Crystal record: LuVB2O6 (R-3)

The starting structure is that of LuScB2O6 (R-3), with Sc replaced by V. With the Lu_3 pseudopotential, Lu's bonds to O and F come out up to about 1% shorter than in all-electron runs with the same functional, and volumes up to 4% smaller.

Method
VASP relaxed the atoms and the lattice in PBE+U, with PBE PAW potentials (B, O, V_pv, Lu_3), a 520 eV cutoff, Gaussian smearing of 0.05 eV, U = 3.25 eV on V d and 6×6×6 k-points along the computed cell's own vectors. r2SCAN was run once at that geometry, with no U, from the same starting spins. The spins are collinear and spin–orbit coupling is left out, so no moment has an orbital part. An atom's moment is the part within a sphere round it, so the atoms' moments needn't add up to the cell's. In a test, such moments on V to Ni lay typically 0.2 to 0.4 μB from measured ordered moments. In a test, a search of spin orders like the one below ended with antiparallel spins for three in four known antiferromagnets, and with parallel ones for seven in eight ferromagnets.

Computing times, on virtual CPUs of a shared server
Method | k-points | Work | Runs | Total CPU time
PBE+U (VASP) | 6×6×6 | 1 cell of 10 atoms, relaxed | 6 | 96 min
r2SCAN (VASP) | 6×6×6 | 1 cell of 10 atoms, fixed geometry | 1 | 16 min
A total includes any relaxation, mostly from another method's geometry, and further runs for band edges, spin states, other properties or references, whose cells and meshes can differ.

The PBE+U formation energy is against the pure elements, each relaxed by the same method but with no U on V. It includes the fitted corrections of Wang et al. (2021) that the Materials Project uses: −0.687 eV for each O and −1.700 eV for each V. In a test on known compounds, such values lay typically 0.05 eV per atom from measured enthalpies, and over 0.18 in one case of ten. It doesn't show whether the crystal is stable against other compounds.

Structure
The crystal is trigonal (R-3). Its 10-atom cell in POSCAR format:
LuVB2O6
1.0
2.4026 1.3872 5.1779
-2.4026 1.3872 5.1779
0 -2.7743 5.1779
B O V Lu
2 6 1 1
Direct
0.7439 0.7439 0.7439
0.2561 0.2561 0.2561
0.7625 0.0259 0.4491
0.0259 0.4491 0.7625
0.4491 0.7625 0.0259
0.9741 0.5509 0.2375
0.5509 0.2375 0.9741
0.2375 0.9741 0.5509
0 0 0
0.5 0.5 0.5

Spin moments in μB, in the same order of atoms:
PBE+U: 0.01 0.01 −0.01 −0.01 −0.01 −0.01 −0.01 −0.01 1.91 0.01
r2SCAN: 0.01 0.01 0.00 0.00 0.00 0.00 0.00 0.00 1.87 0.01

Results
Net spin moment of the 10-atom cell: PBE+U gives 2.00 μB, r2SCAN gives 2.00 μB
Formation energy: PBE+U gives −3.146 eV/atom
Volume: PBE+U gives 10.35 Å³ per atom

In PBE+U the state given has parallel spins, and a gap at the computed k-points. Its spins started with sizes of 3 μB on V. The crystal was first relaxed from a start with parallel spins, and two other patterns of signs were then tried at that geometry. The first state is the one given. The nearest other had antiparallel spins that cancel, and lay within 1 meV per atom of V of it, above or below. So small a difference leaves the true order open. The relaxation kept the symmetry of the atoms and their starting spins. Any distortions of under 0.02 Å were then averaged out.